Sc7GaN8 (Cmmm)

This crystal was derived from Sc7AlN8 (Cmmm; itself made from ScN by substitution) by replacing Al by Ga.

Method
LDA: plane-wave DFT (VASP), gave the structure
PET-OMAD-S: machine-learned potential, relaxed for itself

Computing times, on virtual CPUs of a shared server
Method | k-points | One run
LDA (VASP) | 5×5×9 | 3.1 min on 6 CPUs
PET-OMAD-S | n/a | under 1 s on 1 CPU
One run is the wall time to compute the 16-atom cell from scratch, at fixed geometry with those k-points, plus any analysis of its bands, orbitals and charges, which differs between methods.

Structure
{"space_group": "Cmmm (No. 65)", "abc_angstrom": [6.217, 17.687, 3.122], "angles": [90, 90, 90], "sites": [["N", "4e", 0.25, 0.25, 0], ["N", "4j", 0, 0.3759, 0.5], ["N", "4g", 0.2439, 0, 0], ["N", "4j", 0, 0.1246, 0.5], ["Ga", "2d", 0, 0, 0.5], ["Sc", "8p", 0.2478, 0.124, 0], ["Sc", "4j", 0, 0.2499, 0.5], ["Sc", "2c", 0, 0.5, 0.5]]}

Sc has 6 N at 2.19 to 2.23 Å; Ga has 6 N at 2.18 to 2.20 Å.

Properties
Property | Method and value
Formation energy (eV/atom) | LDA gives −2.051, PET-OMAD-S gives −1.842
Volume per atom (Å³) | LDA gives 10.73, PET-OMAD-S gives 10.94
Bulk modulus (GPa) | PET-OMAD-S gives 191

It has no band gap in LDA.

Stability
At 0 K, PET-OMAD-S finds no imaginary vibration in a supercell of 64 atoms.